Relaxed structures: Sn2Si3Ge5

In Sn2Si3Ge5, one Si atom in 9 (site 3 of 3) was replaced by B, Ga or Bi. All runs used one cell of 30 atoms, in which the atoms and the lattice relaxed.

Sn2Si3Ge5 (Cm), relaxed in PBEsol (GPAW):
{"group": "Cm", "cell": {"a": 7.082, "b": 4.092, "c": 16.844, "beta": 98.01}, "sites": [["Ge", "2a", 0.0501, 0, 0.1501], ["Ge", "2a", 0.1543, 0.5, 0.9625], ["Ge", "2a", 0.2474, 0, 0.7428], ["Ge", "2a", 0.3526, 0.5, 0.5564], ["Ge", "2a", 0.4452, 0, 0.3368], ["Si", "2a", 0.0021, 0, 0.0056], ["Si", "2a", 0.2003, 0, 0.5995], ["Si", "2a", 0.3978, 0, 0.1936], ["Sn", "2a", 0.1012, 0.5, 0.8044], ["Sn", "2a", 0.2991, 0.5, 0.3983]]}

B substituting for Si (site 3 of 3) in Sn2Si3Ge5 (Cm), 1 in 9, relaxed in PBEsol (GPAW):
30
Lattice="-6.0295 3.4832 -0.0027 6.0277 3.4801 0.0055 -2.0204 -1.1665 -16.6982" pbc="T T T"
Ge -2.02 1.144 -16.129
Ge 1.989 1.16 -16.126
Ge -0.001 4.642 -16.11
Sn -2.021 1.141 -13.494
Sn 1.986 1.16 -13.491
Sn -0.001 4.642 -13.469
Ge -0.013 0.002 -12.373
Ge -2.031 3.47 -12.405
Ge 2.004 3.469 -12.37
Si -0.003 0.007 -9.988
Si -2.02 3.477 -10.012
Si 2.013 3.475 -9.986
Ge -4.034 2.314 -9.232
Ge -0.009 2.336 -9.228
Ge -2.002 5.789 -9.228
Sn -4.089 2.282 -6.594
Sn -0.011 2.391 -6.589
Sn -1.956 5.759 -6.589
Ge -2.022 1.152 -5.591
Ge 1.995 1.154 -5.589
Ge -0.012 4.636 -5.313
Si -2.006 1.161 -3.209
Si 2.012 1.163 -3.207
B 0.002 4.644 -3.216
Ge -6.026 3.258 -2.603
Ge -1.815 3.595 -2.602
Ge 1.816 3.597 -2.597
Si -6.024 3.464 -0.192
Si -1.992 3.493 -0.19
Si 1.994 3.496 -0.186

Ga substituting for Si (site 3 of 3) in Sn2Si3Ge5 (Cm), 1 in 9, relaxed in PBEsol (GPAW):
30
Lattice="-6.1212 3.5379 -0.0121 6.1178 3.5321 0.0243 -2.0891 -1.2061 -16.7602" pbc="T T T"
Ge -2.084 1.165 -16.126
Ge -4.116 4.685 -16.126
Ge -0.056 4.683 -16.129
Sn -2.084 1.164 -13.485
Sn -4.117 4.685 -13.485
Sn -0.055 4.683 -13.489
Ge -6.171 3.502 -12.464
Ge -2.089 3.508 -12.425
Ge 1.982 3.508 -12.44
Si -6.145 3.517 -10.073
Si -2.06 3.525 -10.04
Si 2.009 3.524 -10.048
Ge -4.103 2.346 -9.326
Ge -0.026 2.328 -9.32
Ge 4.041 2.348 -9.308
Sn -4.108 2.343 -6.678
Sn -0.022 2.347 -6.677
Sn -2.061 5.879 -6.677
Ge -2.07 1.161 -5.621
Ge 2.009 1.161 -5.609
Ge -0.041 4.691 -5.635
Si -2.039 1.18 -3.213
Si 2.04 1.178 -3.201
Ga 0.003 4.716 -3.194
Ge -0.004 0.031 -2.519
Ge -2.074 3.517 -2.524
Ge 2.063 3.515 -2.507
Si 0.009 0.027 -0.108
Si -2.044 3.535 -0.11
Si 2.066 3.529 -0.096

Bi substituting for Si (site 3 of 3) in Sn2Si3Ge5 (Cm), 1 in 9, relaxed in PBEsol (GPAW):
30
Lattice="-6.2191 3.5842 -0.0014 6.2247 3.5938 0.0029 -2.0806 -1.2013 -16.7136" pbc="T T T"
Ge -0.016 4.774 -16.052
Ge -2.076 1.21 -16.046
Ge -4.132 4.772 -16.046
Sn -2.077 1.209 -13.396
Sn -4.134 4.771 -13.396
Sn -0.017 4.773 -13.408
Ge -6.221 3.577 -12.446
Ge -2.069 3.589 -12.397
Ge 2.069 3.592 -12.443
Si -6.225 3.572 -10.047
Si -2.067 3.59 -10.009
Si 2.063 3.591 -10.044
Ge -4.144 2.391 -9.351
Ge 0.003 2.375 -9.35
Ge 4.135 2.406 -9.349
Sn -0.001 2.343 -6.701
Sn -4.113 2.409 -6.702
Sn 4.106 2.418 -6.7
Ge -0.001 4.783 -5.884
Ge -2.075 1.194 -5.666
Ge -4.146 4.78 -5.666
Si -2.073 1.191 -3.267
Si 2.072 1.199 -3.265
Bi 0.001 4.784 -3.183
Ge 0.003 0.275 -2.422
Ge -2.312 3.448 -2.422
Ge 2.316 3.456 -2.42
Si 0.002 0.031 -0.024
Si -2.096 3.573 -0.024
Si 2.105 3.577 -0.023
